Computed properties of V3IrN (Pm-3m)

This crystal was built from V3PtN (Pm-3m) by replacing Pt by Ir.

Method
Our DFT code relaxed the cell in PBEsol, with our DFT code's soft PAW datasets, plane waves to 420 eV, Gaussian smearing of 0.1 eV. A copy was also relaxed with the hybrid HSE06 (our DFT code) and the machine-learned potential MACE-MPA-0.

Computing times, on virtual CPUs of a shared AMD EPYC server
Method | k-points | One run
PBEsol (our DFT code) | 10×10×10 | 9.6 s on 1 CPU
r2SCAN (our DFT code) | 10×10×10 | 9.3 s on 1 CPU
HSE06 (our DFT code) | 8×8×8 | 41 s on 2 CPUs
RPA@r2SCAN (VASP) | n/a | not given
MACE-MPA-0 | n/a | under 1 s on 1 CPU
PBEsol+DMFT (w2dynamics) | 18×18×18 | not given
One run is the wall time to compute the 5-atom cell from scratch, at fixed geometry with those k-points, plus any analysis of its bands, orbitals and charges, which differs between methods. The RPA's time for a cell covers about twenty starts of its program, on the primitive cell and several k-meshes, which count as one run. DMFT's k-points and times are for primitive cells, which can have fewer atoms, and one run covers its bands and all the iterations of its loop.

A machine-learned potential finds that this structure, once disturbed, distorts and gains at least 11 meV per atom. HSE06 tends to make a metal's bands too wide and its moments too large, so a GGA is often nearer to measurement. The density of states is a broadened average over interpolated bands, and can be 20% or more from the value at the Fermi level itself.

Structure
data_V3IrN
_symmetry_space_group_name_H-M 'Pm-3m'
_symmetry_Int_Tables_number 221
_cell_length_a 3.872
_cell_length_b 3.872
_cell_length_c 3.872
_cell_angle_alpha 90
_cell_angle_beta 90
_cell_angle_gamma 90
loop_
_atom_site_label
_atom_site_fract_x
_atom_site_fract_y
_atom_site_fract_z
N1 0.5 0.5 0.5
V1 0 0.5 0.5
Ir1 0 0 0

Stability
At 0 K, PBEsol finds no imaginary vibration at the zone centre, though MACE-MPA-0 finds it unstable, with imaginary vibration in a supercell of 40 atoms (down to 75i cm⁻¹). The RPA's numerical error is about 5 meV per atom in a crystal with a clear gap and 15 in one without, or at times three times that, so it doesn't resolve smaller differences. In RPA@r2SCAN (VASP), at the PBEsol geometry and so with some strain energy, this crystal's formation energy from the elements is −0.743 eV/atom.

Properties
Property | Method and value
Formation energy (eV/atom) | PBEsol gives −0.827, HSE06 gives −0.809, MACE-MPA-0 gives −0.777
Volume per atom (Å³) | PBEsol gives 11.61, HSE06 gives 11.55, MACE-MPA-0 gives 12.07
Bulk modulus (GPa) | PBEsol gives 288, HSE06 gives 305, MACE-MPA-0 gives 224
Density of states at E_F (states/eV per atom) | PBEsol gives 0.78, HSE06 gives 0.53
Shear modulus (GPa) | PBEsol gives 134, HSE06 gives 100, MACE-MPA-0 gives 89

It has no band gap in PBEsol, and the states at the Fermi level are mainly V d. It has none in HSE06 either. Dynamical mean-field theory (PBEsol+DMFT in w2dynamics; U = 5.8 eV and J = 0.64 eV on V d; a static U of 6 eV on N p) describes the paramagnet at 600 K. Such results depend on U and J, and some true Mott insulators stay metals. The paramagnet is a Fermi liquid. It has a mass enhancement of 1.3 and no large unscreened d moment.